Relaxed structures: Cu3Al2

Films of Cu3Al2 with (001) faces were cut to different thicknesses. Each has the bulk's composition, and bare surfaces. Indices refer to the conventional cell of the ordered crystal (C2/m). On the tetragonal axes of the simpler crystal in which Al and Cu aren't told apart, (001) is of the type {103}. The in-plane lattice was held at the bulk's, and all atoms relaxed.

Cu3Al2 (C2/m), relaxed in PBEsol (GPAW):
{"group": "C2/m", "cell": {"a": 8.636, "b": 2.96, "c": 6.312, "beta": 128.04}, "sites": [["Al", "4i", 0.1945, 0, 0.2789], ["Cu", "2c", 0, 0, 0.5], ["Cu", "4i", 0.0971, 0.5, 0.8896]]}

The (001) surface of Cu3Al2 (C2/m), 5.2 Å film, relaxed in PBEsol (GPAW):
5
Lattice="4.5574 -0.0416 0 -0.9357 2.8084 0 0 0 17.038" pbc="T T F"
Cu 3.104 1.034 6.77
Al 0.758 0.253 7.328
Cu 1.882 2.187 8.519
Al 3.942 1.313 9.71
Cu 1.596 0.532 10.268

The (001) surface of Cu3Al2 (C2/m), 10.3 Å film, relaxed in PBEsol (GPAW):
10
Lattice="4.5574 -0.0416 0 -0.9357 2.8084 0 0 0 22.2014" pbc="T T F"
Cu 3.4 1.133 7.103
Al 1.09 0.363 7.218
Cu 1.933 2.204 8.768
Al -0.358 1.441 9.608
Cu 1.795 0.598 10.676
Cu 3.048 2.576 11.526
Al 0.643 1.774 12.593
Cu 2.91 0.97 13.433
Al 0.131 0.044 14.983
Cu 1.443 2.041 15.098

The (001) surface of Cu3Al2 (C2/m), 15.5 Å film, relaxed in PBEsol (GPAW):
15
Lattice="4.5574 -0.0416 0 -0.9357 2.8084 0 0 0 27.3648" pbc="T T F"
Cu 3.466 1.155 7.174
Al 1.148 0.382 7.329
Cu 2.02 2.233 8.819
Al -0.284 1.466 9.729
Cu 1.924 0.641 10.708
Cu 3.152 2.61 11.72
Al 0.81 1.83 12.59
Cu 2.961 0.986 13.682
Al 0.554 0.184 14.774
Cu 1.833 2.171 15.645
Cu 3.997 1.332 16.657
Al 1.647 0.549 17.636
Cu 2.966 2.548 18.546
Al 0.216 1.632 20.036
Cu 2.455 0.818 20.191
